Relaxed structures: LaYPt2

Films of LaYPt2 were cut with (010) or (110) faces. Each has the bulk's composition, and bare surfaces. Indices refer to the conventional cell of the ordered crystal (Amm2). The in-plane lattice was held at the bulk's, and all atoms relaxed.

LaYPt2 (Amm2), relaxed in r2SCAN+SOC:
{"group": "Amm2", "cell": {"a": 4.51, "b": 3.883, "c": 10.791}, "sites": [["La", "2a", 0, 0, 0.9991], ["Pt", "2a", 0, 0, 0.7267], ["Pt", "2b", 0.5, 0, 0.5524], ["Y", "2b", 0.5, 0, 0.2738]]}

The (010) surface of LaYPt2 (Amm2), 11.5 Å film, relaxed in r2SCAN:
24
Lattice="10.8035 0 0 0 4.5236 0 0 0 22.5568" pbc="T T F"
La 5.201 0 6.422
Pt 0.583 2.262 6.648
Pt 2.426 0 6.69
Y 8.559 2.262 6.657
Pt 5.925 2.262 8.132
Pt 7.835 0 8.226
La 0.021 0 8.41
Y 2.957 2.262 8.389
La 5.399 0 10.249
Y 8.364 2.262 10.29
Pt 2.464 0 10.403
Pt 0.571 2.262 10.415
Pt 5.973 2.262 12.142
Pt 7.866 0 12.154
La 10.801 0 12.308
Y 2.962 2.262 12.267
La 5.423 0 14.147
Y 8.359 2.262 14.168
Pt 2.433 0 14.331
Pt 0.523 2.262 14.425
Pt 7.828 0 15.866
Y 3.157 2.262 15.9
Pt 5.985 2.262 15.908
La 10.603 0 16.135

The (010) surface of LaYPt2 (Amm2), 11.5 Å film, relaxed in PBEsol:
24
Lattice="10.6759 0 0 0 4.4889 0 0 0 22.5568" pbc="T T F"
La 5.134 0 6.484
Pt 0.609 2.244 6.73
Y 8.474 2.244 6.691
Pt 2.389 0 6.781
Pt 7.726 0 8.244
Pt 5.875 2.244 8.176
La 0.009 0 8.464
Y 2.933 2.244 8.461
La 5.326 0 10.261
Y 8.258 2.244 10.287
Pt 2.42 0 10.425
Pt 0.557 2.244 10.426
Pt 7.758 0 12.132
Pt 5.895 2.244 12.131
La 10.664 0 12.296
Y 2.92 2.244 12.27
La 5.347 0 14.093
Y 8.271 2.244 14.096
Pt 2.388 0 14.312
Pt 0.537 2.244 14.381
Pt 7.727 0 15.776
Pt 5.947 2.244 15.827
Y 3.136 2.244 15.866
La 10.472 0 16.072

The (010) surface of LaYPt2 (Amm2), 11.5 Å film, relaxed in r2SCAN+SOC:
24
Lattice="10.7911 0 0 0 4.5097 0 0 0 22.5568" pbc="T T F"
La 5.177 0 6.4
Pt 0.616 2.255 6.636
Y 8.564 2.255 6.637
Pt 2.398 0 6.676
Pt 5.929 2.255 8.108
Pt 7.815 0 8.197
La 0.018 0 8.418
Y 2.958 2.255 8.395
La 5.383 0 10.236
Y 8.357 2.255 10.275
Pt 2.447 0 10.413
Pt 0.583 2.255 10.423
Pt 7.842 0 12.144
Pt 5.979 2.255 12.134
La 10.779 0 12.321
Y 2.962 2.255 12.282
La 5.414 0 14.139
Y 8.353 2.255 14.162
Pt 2.42 0 14.36
Pt 0.534 2.255 14.449
Pt 7.793 0 15.881
Y 3.169 2.255 15.92
Pt 6.012 2.255 15.921
La 10.573 0 16.156

The (110) surface of LaYPt2 (Amm2), 10.2 Å film, relaxed in r2SCAN:
28
Lattice="5.9583 0 0 0 10.8035 0 0 0 21.731" pbc="T T F"
La 1.331 5.444 6.445
Y 4.363 3.011 6.649
Pt 1.396 2.595 6.743
Pt 4.317 5.871 6.689
La 2.424 10.769 7.796
Pt 5.421 0.522 7.909
Pt 2.441 7.854 8.001
Y 5.419 8.367 8.022
Pt 3.688 2.412 9.342
Pt 0.719 5.92 9.325
Y 0.737 2.938 9.44
La 3.692 5.39 9.452
Pt 2.03 0.551 10.865
Pt 5.01 7.858 10.865
Y 2.03 8.406 10.865
La 5.01 10.784 10.865
Y 3.324 2.938 12.291
La 0.369 5.39 12.279
Pt 0.373 2.412 12.389
Pt 3.342 5.92 12.406
Pt 1.619 7.854 13.73
Y 4.6 8.367 13.709
Pt 4.598 0.522 13.822
La 1.637 10.769 13.935
Pt 2.665 2.595 14.988
Pt 5.702 5.871 15.042
Y 5.656 3.011 15.082
La 2.729 5.444 15.286

The (110) surface of LaYPt2 (Amm2), 10.2 Å film, relaxed in PBEsol:
28
Lattice="5.8959 0 0 0 10.6759 0 0 0 21.731" pbc="T T F"
La 1.393 5.387 6.482
Y 4.401 2.983 6.672
Pt 1.476 2.573 6.837
Pt 4.356 5.811 6.768
La 2.447 10.646 7.832
Pt 5.415 0.537 7.952
Pt 2.47 7.743 8.039
Y 5.411 8.271 8.05
Pt 3.626 2.372 9.322
Pt 0.699 5.851 9.322
Y 0.707 2.9 9.484
La 3.639 5.315 9.477
Pt 2.009 0.539 10.865
Pt 4.957 7.746 10.865
Y 2.009 8.304 10.865
La 4.957 10.65 10.865
Y 3.312 2.9 12.247
La 0.379 5.315 12.254
Pt 0.393 2.372 12.409
Pt 3.319 5.851 12.409
Pt 1.548 7.743 13.692
Y 4.503 8.271 13.681
Pt 4.499 0.537 13.779
La 1.572 10.646 13.899
Pt 2.542 2.573 14.894
Pt 5.558 5.811 14.963
Y 5.513 2.983 15.058
La 2.625 5.387 15.249

The (110) surface of LaYPt2 (Amm2), 10.2 Å film, relaxed in r2SCAN+SOC:
28
Lattice="5.9516 0 0 0 10.7911 0 0 0 21.731" pbc="T T F"
La 1.291 5.427 6.444
Pt 1.354 2.572 6.741
Y 4.317 3.015 6.652
Pt 4.276 5.883 6.698
La 2.407 10.743 7.794
Pt 5.405 0.543 7.909
Pt 2.43 7.827 7.994
Y 5.396 8.368 8.026
Pt 3.672 2.393 9.343
Pt 0.705 5.934 9.324
Y 0.725 2.939 9.437
La 3.677 5.377 9.458
Pt 2.028 0.562 10.865
Pt 5.004 7.84 10.865
Y 2.028 8.397 10.865
La 5.004 10.772 10.865
Y 3.331 2.939 12.294
La 0.379 5.377 12.273
Pt 0.384 2.393 12.388
Pt 3.351 5.934 12.407
Pt 1.626 7.827 13.737
Y 4.612 8.368 13.705
Pt 4.603 0.543 13.822
La 1.649 10.743 13.937
Pt 2.702 2.572 14.99
Pt 5.731 5.883 15.033
Y 5.691 3.015 15.079
La 2.765 5.427 15.287
